Relaxed structures: BaGdS2

Biaxial strain was applied to BaGdS2 in the (0001) plane. Positive strain is tensile. Indices refer to the conventional cell of the ordered crystal (R-3m). The atoms and the rest of the lattice relaxed, so that the only stress is the imposed one.

BaGdS2 (R-3m), -1.2% biaxial strain in the (0001) plane, spin-polarized, relaxed in PBEsol (VASP):
{"group": "R-3m", "cell": {"a": 4.041, "c": 21.316}, "sites": [["Ba", "3a", 0, 0, 0], ["Gd", "3b", 0, 0, 0.5], ["S", "6c", 0, 0, 0.2382]]}

BaGdS2 (R-3m), -2.4% biaxial strain in the (0001) plane, spin-polarized, relaxed in PBEsol (VASP):
{"group": "R-3m", "cell": {"a": 3.991, "c": 21.543}, "sites": [["Ba", "3a", 0, 0, 0], ["Gd", "3b", 0, 0, 0.5], ["S", "6c", 0, 0, 0.2383]]}

BaGdS2 (R-3m), -3.6% biaxial strain in the (0001) plane, other dimensions held, spin-polarized, relaxed in PBEsol (VASP):
{"group": "R-3m", "cell": {"a": 3.942, "c": 21.089}, "sites": [["Ba", "3a", 0, 0, 0], ["Gd", "3b", 0, 0, 0.5], ["S", "6c", 0, 0, 0.2386]]}
